Relaxed structures: CdHgSSe

In CdHgSSe, a fraction x of the Se atoms was replaced by Te. Every composition used one cell of 12 atoms with 3 of these sites, and the atoms and the lattice relaxed.

CdHgSTe (P3m1), relaxed in PBE:
{"group": "P3m1", "cell": {"a": 4.443, "c": 7.312}, "sites": [["Cd", "1c", "2/3", "1/3", 0.9753], ["Hg", "1a", 0, 0, 0.5276], ["S", "1a", 0, 0, 0.8819], ["Te", "1c", "2/3", "1/3", 0.3693]]}
